Relaxed structures: Al4Zr2C5

In Al4Zr2C5, one Zr atom in 8 was replaced by Ru, La or Au. All runs used one cell of 44 atoms, in which the atoms and the lattice relaxed.

Al4Zr2C5 (R-3m), relaxed in r2SCAN+SOC:
{"group": "R-3m", "cell": {"a": 3.342, "c": 41.019}, "sites": [["Al", "6c", 0, 0, 0.0891], ["Al", "6c", 0, 0, 0.1891], ["C", "3a", 0, 0, 0], ["C", "6c", 0, 0, 0.1363], ["C", "6c", 0, 0, 0.2662], ["Zr", "6c", 0, 0, 0.3664]]}

Ru substituting for Zr in Al4Zr2C5 (R-3m), 1 in 8, relaxed in r2SCAN:
{"group": "R3m", "cell": {"a": 6.658, "c": 40.845}, "sites": [["Al", "3a", 0, 0, 0.0451], ["Al", "3a", 0, 0, 0.2225], ["Al", "3a", 0, 0, 0.3235], ["Al", "3a", 0, 0, 0.9439], ["Al", "9b", 0, 0.5, 0.9449], ["Al", "9b", 0.0123, 0.5062, 0.2222], ["Al", "9b", 0.167, 0.3341, 0.6563], ["Al", "9b", 0.1677, 0.3355, 0.3785], ["C", "3a", 0, 0, 0.1345], ["C", "3a", 0, 0, 0.2696], ["C", "3a", 0, 0, 0.4002], ["C", "3a", 0, 0, 0.8672], ["C", "3a", 0, 0, 0.9975], ["C", "9b", 0.0005, 0.5002, 0.2698], ["C", "9b", 0.0042, 0.5021, 0.1339], ["C", "9b", 0.1667, 0.3334, 0.3309], ["C", "9b", 0.1668, 0.3336, 0.7334], ["C", "9b", 0.1679, 0.3358, 0.2006], ["Ru", "3a", 0, 0, 0.4925], ["Zr", "3a", 0, 0, 0.7694], ["Zr", "9b", 0.1679, 0.3357, 0.8346], ["Zr", "9b", 0.168, 0.336, 0.1014]]}

Ru substituting for Zr in Al4Zr2C5 (R-3m), 1 in 8, relaxed in PBEsol:
{"group": "R3m", "cell": {"a": 6.636, "c": 40.657}, "sites": [["Al", "3a", 0, 0, 0.0563], ["Al", "3a", 0, 0, 0.6761], ["Al", "3a", 0, 0, 0.7783], ["Al", "3a", 0, 0, 0.9544], ["Al", "9b", 0.0008, 0.5004, 0.6768], ["Al", "9b", 0.0023, 0.5012, 0.9543], ["Al", "9b", 0.1667, 0.3335, 0.3887], ["Al", "9b", 0.1725, 0.3449, 0.1116], ["C", "3a", 0, 0, 0.0023], ["C", "3a", 0, 0, 0.1331], ["C", "3a", 0, 0, 0.5993], ["C", "3a", 0, 0, 0.7308], ["C", "3a", 0, 0, 0.8655], ["C", "9b", 0.0001, 0.5, 0.0023], ["C", "9b", 0.0002, 0.5001, 0.5994], ["C", "9b", 0.004, 0.502, 0.1334], ["C", "9b", 0.1669, 0.3338, 0.0637], ["C", "9b", 0.1692, 0.3384, 0.1993], ["Ru", "3a", 0, 0, 0.5076], ["Zr", "3a", 0, 0, 0.2303], ["Zr", "9b", 0.0023, 0.5011, 0.4991], ["Zr", "9b", 0.0026, 0.5013, 0.2318]]}

Ru substituting for Zr in Al4Zr2C5 (R-3m), 1 in 8, relaxed in r2SCAN+SOC:
{"group": "R3m", "cell": {"a": 6.658, "c": 40.846}, "sites": [["Al", "3a", 0, 0, 0.0451], ["Al", "3a", 0, 0, 0.2225], ["Al", "3a", 0, 0, 0.3235], ["Al", "3a", 0, 0, 0.9439], ["Al", "9b", 0, 0.5, 0.9449], ["Al", "9b", 0.0123, 0.5062, 0.2222], ["Al", "9b", 0.167, 0.3341, 0.6563], ["Al", "9b", 0.1677, 0.3355, 0.3785], ["C", "3a", 0, 0, 0.1345], ["C", "3a", 0, 0, 0.2696], ["C", "3a", 0, 0, 0.4002], ["C", "3a", 0, 0, 0.8672], ["C", "3a", 0, 0, 0.9975], ["C", "9b", 0.0005, 0.5002, 0.2698], ["C", "9b", 0.0042, 0.5021, 0.1339], ["C", "9b", 0.1667, 0.3334, 0.3309], ["C", "9b", 0.1668, 0.3336, 0.7334], ["C", "9b", 0.1679, 0.3358, 0.2006], ["Ru", "3a", 0, 0, 0.4925], ["Zr", "3a", 0, 0, 0.7694], ["Zr", "9b", 0.1679, 0.3357, 0.8346], ["Zr", "9b", 0.168, 0.336, 0.1014]]}

La substituting for Zr in Al4Zr2C5 (R-3m), 1 in 8, relaxed in r2SCAN:
{"group": "R3m", "cell": {"a": 6.748, "c": 41.329}, "sites": [["Al", "3a", 0, 0, 0.4456], ["Al", "3a", 0, 0, 0.5442], ["Al", "3a", 0, 0, 0.7242], ["Al", "3a", 0, 0, 0.8226], ["Al", "9b", 0.0002, 0.5001, 0.8229], ["Al", "9b", 0.0007, 0.5004, 0.5443], ["Al", "9b", 0.1668, 0.3336, 0.7783], ["Al", "9b", 0.1688, 0.3377, 0.057], ["C", "3a", 0, 0, 0.3674], ["C", "3a", 0, 0, 0.4973], ["C", "3a", 0, 0, 0.6336], ["C", "3a", 0, 0, 0.7714], ["C", "3a", 0, 0, 0.8996], ["C", "9b", 0.0139, 0.507, 0.3697], ["C", "9b", 0.1668, 0.3335, 0.8307], ["C", "9b", 0.1671, 0.3342, 0.104], ["C", "9b", 0.1677, 0.3354, 0.2324], ["C", "9b", 0.1743, 0.3486, 0.9648], ["La", "3a", 0, 0, 0.0011], ["Zr", "3a", 0, 0, 0.2661], ["Zr", "9b", 0.0016, 0.5008, 0.2663], ["Zr", "9b", 0.1667, 0.3335, 0.3335]]}

La substituting for Zr in Al4Zr2C5 (R-3m), 1 in 8, relaxed in PBEsol:
{"group": "R3m", "cell": {"a": 6.722, "c": 41.121}, "sites": [["Al", "3a", 0, 0, 0.0548], ["Al", "3a", 0, 0, 0.6771], ["Al", "3a", 0, 0, 0.7763], ["Al", "3a", 0, 0, 0.9552], ["Al", "9b", 0.0005, 0.5002, 0.0554], ["Al", "9b", 0.0045, 0.5022, 0.777], ["Al", "9b", 0.1667, 0.3335, 0.0101], ["Al", "9b", 0.1673, 0.3346, 0.2884], ["C", "3a", 0, 0, 0.0024], ["C", "3a", 0, 0, 0.133], ["C", "3a", 0, 0, 0.6001], ["C", "3a", 0, 0, 0.7287], ["C", "3a", 0, 0, 0.8665], ["C", "9b", 0.0002, 0.5001, 0.0024], ["C", "9b", 0.001, 0.5005, 0.7295], ["C", "9b", 0.0014, 0.5007, 0.6005], ["C", "9b", 0.015, 0.5075, 0.8684], ["C", "9b", 0.1732, 0.3465, 0.464], ["La", "3a", 0, 0, 0.4991], ["Zr", "3a", 0, 0, 0.2339], ["Zr", "9b", 0.1667, 0.3334, 0.8335], ["Zr", "9b", 0.1676, 0.3352, 0.5667]]}

La substituting for Zr in Al4Zr2C5 (R-3m), 1 in 8, relaxed in r2SCAN+SOC:
{"group": "R3m", "cell": {"a": 6.747, "c": 41.329}, "sites": [["Al", "3a", 0, 0, 0.0544], ["Al", "3a", 0, 0, 0.6774], ["Al", "3a", 0, 0, 0.7758], ["Al", "3a", 0, 0, 0.9558], ["Al", "9b", 0.0002, 0.5001, 0.055], ["Al", "9b", 0.0043, 0.5022, 0.7763], ["Al", "9b", 0.1668, 0.3335, 0.0104], ["Al", "9b", 0.167, 0.334, 0.289], ["C", "3a", 0, 0, 0.0027], ["C", "3a", 0, 0, 0.1326], ["C", "3a", 0, 0, 0.6004], ["C", "3a", 0, 0, 0.7286], ["C", "3a", 0, 0, 0.8664], ["C", "9b", 0.0002, 0.5001, 0.0026], ["C", "9b", 0.0009, 0.5004, 0.7293], ["C", "9b", 0.002, 0.501, 0.6009], ["C", "9b", 0.0152, 0.5076, 0.8686], ["C", "9b", 0.1736, 0.3472, 0.4637], ["La", "3a", 0, 0, 0.4989], ["Zr", "3a", 0, 0, 0.2339], ["Zr", "9b", 0.0002, 0.5001, 0.4998], ["Zr", "9b", 0.1675, 0.335, 0.567]]}

Au substituting for Zr in Al4Zr2C5 (R-3m), 1 in 8, relaxed in r2SCAN:
{"group": "R3m", "cell": {"a": 6.688, "c": 41.011}, "sites": [["Al", "3a", 0, 0, 0.0558], ["Al", "3a", 0, 0, 0.677], ["Al", "3a", 0, 0, 0.7764], ["Al", "3a", 0, 0, 0.9555], ["Al", "9b", 0.0011, 0.5006, 0.6772], ["Al", "9b", 0.0014, 0.5007, 0.0551], ["Al", "9b", 0.1667, 0.3335, 0.2887], ["Al", "9b", 0.1719, 0.3438, 0.1105], ["Au", "3a", 0, 0, 0.5077], ["C", "3a", 0, 0, 0.0024], ["C", "3a", 0, 0, 0.1327], ["C", "3a", 0, 0, 0.5992], ["C", "3a", 0, 0, 0.7297], ["C", "3a", 0, 0, 0.8652], ["C", "9b", 0, 0.5, 0.7298], ["C", "9b", 0.001, 0.5005, 0.6], ["C", "9b", 0.0133, 0.5066, 0.8676], ["C", "9b", 0.1667, 0.3334, 0.3358], ["C", "9b", 0.168, 0.3359, 0.4646], ["Zr", "3a", 0, 0, 0.2323], ["Zr", "9b", 0.0006, 0.5003, 0.4987], ["Zr", "9b", 0.0008, 0.5004, 0.2322]]}

Au substituting for Zr in Al4Zr2C5 (R-3m), 1 in 8, relaxed in PBEsol:
{"group": "R3m", "cell": {"a": 6.666, "c": 40.796}, "sites": [["Al", "3a", 0, 0, 0.0451], ["Al", "3a", 0, 0, 0.2227], ["Al", "3a", 0, 0, 0.3234], ["Al", "3a", 0, 0, 0.9439], ["Al", "9b", 0.0008, 0.5004, 0.0452], ["Al", "9b", 0.009, 0.5045, 0.2222], ["Al", "9b", 0.1672, 0.3344, 0.6564], ["Al", "9b", 0.1674, 0.3348, 0.2779], ["Au", "3a", 0, 0, 0.4924], ["C", "3a", 0, 0, 0.1347], ["C", "3a", 0, 0, 0.2699], ["C", "3a", 0, 0, 0.4011], ["C", "3a", 0, 0, 0.8672], ["C", "3a", 0, 0, 0.9978], ["C", "9b", 0.0001, 0.5, 0.9977], ["C", "9b", 0.0008, 0.5004, 0.8681], ["C", "9b", 0.1668, 0.3335, 0.6034], ["C", "9b", 0.1669, 0.3339, 0.7338], ["C", "9b", 0.1729, 0.3459, 0.466], ["Zr", "3a", 0, 0, 0.7678], ["Zr", "9b", 0.1668, 0.3337, 0.8342], ["Zr", "9b", 0.1669, 0.3338, 0.1014]]}

Au substituting for Zr in Al4Zr2C5 (R-3m), 1 in 8, relaxed in r2SCAN+SOC:
{"group": "R3m", "cell": {"a": 6.686, "c": 41.008}, "sites": [["Al", "3a", 0, 0, 0.0558], ["Al", "3a", 0, 0, 0.677], ["Al", "3a", 0, 0, 0.7765], ["Al", "3a", 0, 0, 0.9555], ["Al", "9b", 0.0011, 0.5006, 0.6772], ["Al", "9b", 0.0014, 0.5007, 0.0551], ["Al", "9b", 0.1667, 0.3335, 0.2887], ["Al", "9b", 0.1718, 0.3436, 0.1105], ["Au", "3a", 0, 0, 0.5077], ["C", "3a", 0, 0, 0.0024], ["C", "3a", 0, 0, 0.1327], ["C", "3a", 0, 0, 0.5992], ["C", "3a", 0, 0, 0.7297], ["C", "3a", 0, 0, 0.8653], ["C", "9b", 0.0001, 0.5, 0.7298], ["C", "9b", 0.0009, 0.5004, 0.6], ["C", "9b", 0.0127, 0.5063, 0.8675], ["C", "9b", 0.1667, 0.3334, 0.3358], ["C", "9b", 0.1677, 0.3355, 0.4646], ["Zr", "3a", 0, 0, 0.2323], ["Zr", "9b", 0.0006, 0.5003, 0.4987], ["Zr", "9b", 0.0007, 0.5004, 0.2323]]}
